Relaxed structures: As2Sb2SeTe5

In As2Sb2SeTe5, one Te atom in 15 (site 3 of 5) was replaced by P, S or I. All runs used one cell of 30 atoms, in which the atoms and the lattice relaxed.

As2Sb2SeTe5 (Cm), relaxed in PBE (VASP):
{"group": "Cm", "cell": {"a": 7.218, "b": 4.165, "c": 20.547, "beta": 96.73}, "sites": [["As", "2a", 0.1937, 0.5, 0.0859], ["As", "2a", 0.1986, 0, 0.5969], ["Sb", "2a", 0.302, 0.5, 0.406], ["Sb", "2a", 0.3062, 0, 0.9172], ["Se", "2a", 0.0023, 0, 0.0057], ["Te", "2a", 0.0029, 0.5, 0.5071], ["Te", "2a", 0.1062, 0, 0.318], ["Te", "2a", 0.1103, 0.5, 0.8293], ["Te", "2a", 0.3866, 0, 0.1614], ["Te", "2a", 0.3912, 0.5, 0.6725]]}

P substituting for Te (site 3 of 5) in As2Sb2SeTe5 (Cm), 1 in 15, spin-polarized, relaxed in PBE (VASP):
30
Lattice="0.0048 -7.178 -0.0083 -6.2236 3.5932 0.0166 2.1166 -1.222 -20.1046" pbc="T T T"
Se 0.041 -4.814 -19.99
Se -2.029 -1.213 -19.982
Se 2.095 -1.21 -19.981
As 0.038 -0.022 -18.361
As -2.047 -3.603 -18.33
As -4.122 -0.01 -18.322
Te -4.104 -2.411 -16.775
Te 0.041 -2.419 -16.783
Te -2.041 1.179 -16.771
Te 0.093 -4.755 -13.693
Te -2.054 -1.288 -13.685
Te -4.181 2.414 -13.685
Sb -2.042 -3.616 -11.868
Sb -4.108 -0.009 -11.859
Sb 0.035 -0.02 -11.894
Te -4.118 -2.412 -9.969
Te 0.035 -2.406 -9.977
P -2.045 1.181 -9.633
As -0.228 -4.954 -8.202
As -2.042 -0.91 -8.194
As -3.835 2.214 -8.208
Te -2.034 -3.625 -6.589
Te -4.097 -0.011 -6.581
Te 0.002 -0.001 -6.577
Te -4.162 -2.38 -3.507
Te -0.015 -2.384 -3.515
Te -2.092 1.208 -3.508
Sb -0.017 -4.779 -1.718
Sb -2.088 -1.181 -1.709
Sb -4.149 2.395 -1.704

S substituting for Te (site 3 of 5) in As2Sb2SeTe5 (Cm), 1 in 15, relaxed in PBE (VASP):
30
Lattice="0.001 -7.1892 0.0004 -6.2275 3.5955 -0.0009 2.0736 -1.1972 -20.5824" pbc="T T T"
Se -0.002 -4.792 -20.459
Se -2.077 -1.196 -20.459
Se -4.145 2.393 -20.462
As -2.081 -3.598 -18.812
As -4.151 0.008 -18.812
As -0.014 0.008 -18.812
Te -4.156 -2.394 -17.264
Te -0.003 -2.393 -17.264
Te -2.078 1.2 -17.266
Te 0.015 -4.782 -13.993
Te -2.078 -1.216 -13.993
Te -4.156 2.399 -14.005
Sb -2.074 -3.745 -12.192
Sb -4.02 0.075 -12.192
Sb -0.125 0.072 -12.2
S -2.068 1.194 -10.688
Te -4.155 -2.395 -10.068
Te -0.002 -2.394 -10.067
As 0.112 -4.721 -8.299
As -2.082 -1.33 -8.299
As -4.282 2.472 -8.29
Te -2.079 -3.524 -6.738
Te -4.214 -0.031 -6.739
Te 0.044 -0.026 -6.73
Te -4.147 -2.398 -3.484
Te 0.004 -2.399 -3.484
Te -2.07 1.195 -3.49
Sb 0.012 -4.791 -1.688
Sb -2.072 -1.209 -1.689
Sb -4.156 2.399 -1.68

I substituting for Te (site 3 of 5) in As2Sb2SeTe5 (Cm), 1 in 15, relaxed in PBE (VASP):
30
Lattice="0.0369 -7.267 0.0096 -6.3488 3.6655 -0.0192 2.0653 -1.1924 -20.1874" pbc="T T T"
Se -0.021 -4.816 -20.076
Se -2.151 -1.175 -20.085
Se -4.285 2.474 -20.091
As -2.139 -3.591 -18.474
As -4.271 0.046 -18.484
As -0.044 0.025 -18.47
Te -4.26 -2.37 -16.951
Te -2.169 1.252 -16.962
Te -0.041 -2.393 -16.942
Te -0.001 -4.827 -13.81
Te -2.132 -1.187 -13.82
Te -4.256 2.457 -13.838
Sb -2.132 -3.516 -12.055
Sb -4.333 0.003 -12.065
Sb 0.04 -0.023 -12.095
Te -4.217 -2.388 -9.966
Te -0.003 -2.421 -9.956
I -2.131 1.23 -9.999
As 0.15 -4.753 -8.058
As -2.121 -1.355 -8.067
As -4.384 2.531 -8.053
Te -2.131 -3.591 -6.559
Te -4.267 0.039 -6.568
Te -0.009 0.005 -6.556
Te -4.212 -2.399 -3.441
Te 0.009 -2.42 -3.431
Te -2.123 1.226 -3.433
Sb 0.026 -4.837 -1.65
Sb -2.11 -1.205 -1.66
Sb -4.242 2.449 -1.674
